Relaxed structures: MoZr2TiSi8

Shear strain was applied to MoZr2TiSi8 between [100] and [001]. The strain is the decrease of the right angle between them, in hundredths of a radian. Indices refer to the conventional cell of the ordered crystal (Amm2). Only the atoms relaxed in the strained cells.

MoZr2TiSi8 (Amm2), +1.2% shear strain between [100] and [001], relaxed in r2SCAN (VASP):
{"group": "Cm", "cell": {"a": 14.232, "b": 3.597, "c": 7.215, "beta": 90.69}, "sites": [["Mo", "2a", 0.3916, 0.5, 0.501], ["Si", "2a", 0.0448, 0.5, 0.9998], ["Si", "2a", 0.0489, 0.5, 0.4997], ["Si", "2a", 0.2557, 0, 0.5009], ["Si", "2a", 0.257, 0.5, 0.2491], ["Si", "2a", 0.2571, 0.5, 0.7509], ["Si", "2a", 0.2585, 0, 0.0009], ["Si", "2a", 0.4369, 0, 0.2512], ["Si", "2a", 0.4369, 0, 0.747], ["Ti", "2a", 0.3979, 0.5, 0.0001], ["Zr", "2a", 0.1074, 0, 0.7479], ["Zr", "2a", 0.1074, 0, 0.2513]]}

MoZr2TiSi8 (Amm2), +1.2% shear strain between [100] and [001], relaxed in PBEsol (VASP):
{"group": "Cm", "cell": {"a": 13.934, "b": 3.6, "c": 7.209, "beta": 90.69}, "sites": [["Mo", "2a", 0.3934, 0.5, 0.5009], ["Si", "2a", 0.0475, 0.5, 0.9999], ["Si", "2a", 0.0515, 0.5, 0.4998], ["Si", "2a", 0.2553, 0, 0.5009], ["Si", "2a", 0.2568, 0.5, 0.2486], ["Si", "2a", 0.2569, 0.5, 0.7513], ["Si", "2a", 0.2586, 0, 0.0009], ["Si", "2a", 0.4347, 0, 0.2509], ["Si", "2a", 0.4348, 0, 0.7475], ["Ti", "2a", 0.3991, 0.5, 0.9998], ["Zr", "2a", 0.1058, 0, 0.7485], ["Zr", "2a", 0.1058, 0, 0.251]]}

MoZr2TiSi8 (Amm2), +2.4% shear strain between [100] and [001], relaxed in r2SCAN (VASP):
{"group": "Cm", "cell": {"a": 14.232, "b": 3.597, "c": 7.215, "beta": 91.38}, "sites": [["Mo", "2a", 0.3916, 0.5, 0.502], ["Si", "2a", 0.0448, 0.5, 0.9997], ["Si", "2a", 0.0489, 0.5, 0.4995], ["Si", "2a", 0.2557, 0, 0.5017], ["Si", "2a", 0.2569, 0.5, 0.2491], ["Si", "2a", 0.2572, 0.5, 0.751], ["Si", "2a", 0.2585, 0, 0.0018], ["Si", "2a", 0.4368, 0, 0.2504], ["Si", "2a", 0.4369, 0, 0.7462], ["Ti", "2a", 0.3979, 0.5, 0.0002], ["Zr", "2a", 0.1073, 0, 0.7476], ["Zr", "2a", 0.1074, 0, 0.2509]]}

MoZr2TiSi8 (Amm2), +2.4% shear strain between [100] and [001], relaxed in PBEsol (VASP):
{"group": "Cm", "cell": {"a": 13.935, "b": 3.6, "c": 7.21, "beta": 91.38}, "sites": [["Mo", "2a", 0.3934, 0.5, 0.5017], ["Si", "2a", 0.0475, 0.5, 0.9998], ["Si", "2a", 0.0515, 0.5, 0.4996], ["Si", "2a", 0.2554, 0, 0.5018], ["Si", "2a", 0.2567, 0.5, 0.2485], ["Si", "2a", 0.2569, 0.5, 0.7512], ["Si", "2a", 0.2586, 0, 0.0018], ["Si", "2a", 0.4346, 0, 0.2501], ["Si", "2a", 0.4348, 0, 0.7467], ["Ti", "2a", 0.3991, 0.5, 0.9997], ["Zr", "2a", 0.1057, 0, 0.7483], ["Zr", "2a", 0.1058, 0, 0.2507]]}

MoZr2TiSi8 (Amm2), +3.6% shear strain between [100] and [001], relaxed in r2SCAN (VASP):
{"group": "Cm", "cell": {"a": 14.234, "b": 3.597, "c": 7.216, "beta": 92.06}, "sites": [["Mo", "2a", 0.3916, 0.5, 0.5029], ["Si", "2a", 0.0449, 0.5, 0.9996], ["Si", "2a", 0.0489, 0.5, 0.4993], ["Si", "2a", 0.2558, 0, 0.5026], ["Si", "2a", 0.2568, 0.5, 0.2491], ["Si", "2a", 0.2572, 0.5, 0.751], ["Si", "2a", 0.2585, 0, 0.0027], ["Si", "2a", 0.4368, 0, 0.2495], ["Si", "2a", 0.437, 0, 0.7454], ["Ti", "2a", 0.398, 0.5, 0.0002], ["Zr", "2a", 0.1073, 0, 0.7472], ["Zr", "2a", 0.1073, 0, 0.2505]]}

MoZr2TiSi8 (Amm2), +3.6% shear strain between [100] and [001], relaxed in PBEsol (VASP):
{"group": "Cm", "cell": {"a": 13.936, "b": 3.6, "c": 7.21, "beta": 92.06}, "sites": [["Mo", "2a", 0.3934, 0.5, 0.5026], ["Si", "2a", 0.0476, 0.5, 0.9997], ["Si", "2a", 0.0515, 0.5, 0.4994], ["Si", "2a", 0.2554, 0, 0.5027], ["Si", "2a", 0.2566, 0.5, 0.2485], ["Si", "2a", 0.2569, 0.5, 0.7512], ["Si", "2a", 0.2586, 0, 0.0027], ["Si", "2a", 0.4346, 0, 0.2493], ["Si", "2a", 0.4349, 0, 0.746], ["Ti", "2a", 0.3992, 0.5, 0.9995], ["Zr", "2a", 0.1057, 0, 0.7481], ["Zr", "2a", 0.1057, 0, 0.2505]]}
